Relaxed structures: RbCl

The amount of Ba in strained RbCl was varied, by putting it in place of one Rb atom in cells of 32, 16 and 8 atoms. In each cell the atoms and the lattice normal to the strained plane relaxed.

RbCl (Cmmm), under -1.2% of biaxial strain in the (110) plane, relaxed in PBE+D3(BJ) (VASP):
{"group": "Cmmm", "cell": {"a": 5.432, "b": 5.638, "c": 3.841}, "sites": [["Cl", "2c", 0, 0.5, 0.5], ["Rb", "2a", 0, 0, 0]]}

RbCl (Cmmm), under -1.2% of biaxial strain in the (110) plane, relaxed in MS2 (GPAW):
{"group": "Cmmm", "cell": {"a": 5.432, "b": 5.646, "c": 3.841}, "sites": [["Cl", "2c", 0, 0.5, 0.5], ["Rb", "2a", 0, 0, 0]]}

Ba substituting for Rb in RbCl (Cmmm), under -1.2% of biaxial strain in the (110) plane, 6.25% Ba, spin-polarized, relaxed in PBEsol (GPAW):
{"group": "Immm", "cell": {"a": 10.864, "b": 11.167, "c": 15.364}, "sites": [["Ba", "2a", 0, 0, 0], ["Cl", "8l", 0, 0.2412, 0.1202], ["Cl", "8l", 0, 0.2516, 0.3737], ["Cl", "8m", 0.2433, 0, 0.1204], ["Cl", "8m", 0.2477, 0.5, 0.1261], ["Rb", "2b", 0, 0.5, 0.5], ["Rb", "2c", 0, 0, 0.5], ["Rb", "2d", 0, 0.5, 0], ["Rb", "4i", 0, 0, 0.254], ["Rb", "4j", 0, 0.5, 0.2509], ["Rb", "8k", 0.25, 0.25, 0.25], ["Rb", "8n", 0.2453, 0.245, 0.5]]}

Ba substituting for Rb in RbCl (Cmmm), under -1.2% of biaxial strain in the (110) plane, 12.5% Ba, spin-polarized, relaxed in PBEsol (GPAW):
{"group": "Fmmm", "cell": {"a": 10.864, "b": 11.099, "c": 15.364}, "sites": [["Ba", "4a", 0, 0, 0], ["Cl", "16m", 0, 0.2419, 0.1228], ["Cl", "16n", 0.2433, 0, 0.1228], ["Rb", "4b", 0, 0, 0.5], ["Rb", "8e", 0.25, 0.25, 0], ["Rb", "8f", 0.25, 0.25, 0.25], ["Rb", "8i", 0, 0, 0.2568]]}

Ba substituting for Rb in RbCl (Cmmm), under -1.2% of biaxial strain in the (110) plane, 25% Ba, spin-polarized, relaxed in PBEsol (GPAW):
8
Lattice="-3.841 -5.432 0 -3.841 5.432 0 3.841 0 -5.4768" pbc="T T T"
Rb 0 -2.716 -2.738
Cl -1.921 0 -2.738
Cl 1.921 0 -2.738
Rb 0 2.716 -2.738
Cl -1.921 -2.716 0
Rb -3.841 0 0
Ba 0 0 0
Cl -1.921 2.716 0

Ba substituting for Rb in RbCl (Cmmm), under -1.2% of biaxial strain in the (110) plane, 25% Ba, spin-polarized, relaxed in PBE+D3(BJ) (VASP):
8
Lattice="-3.841 -5.432 0 -3.841 5.432 0 3.841 0 -5.5943" pbc="T T T"
Rb 0 -2.716 -2.797
Cl -1.921 0 -2.797
Cl 1.921 0 -2.797
Rb 0 2.716 -2.797
Cl -1.921 -2.716 0
Rb -3.841 0 0
Ba 0 0 0
Cl -1.921 2.716 0

Ba substituting for Rb in RbCl (Cmmm), under -1.2% of biaxial strain in the (110) plane, 25% Ba, spin-polarized, relaxed in MS2 (GPAW):
8
Lattice="-3.841 -5.432 0 -3.841 5.432 0 3.841 0 -5.605" pbc="T T T"
Rb 0 -2.716 -2.803
Cl -1.921 0 -2.803
Cl 1.921 0 -2.803
Rb 0 2.716 -2.803
Cl -1.921 -2.716 0
Rb -3.841 0 0
Ba 0 0 0
Cl -1.921 2.716 0
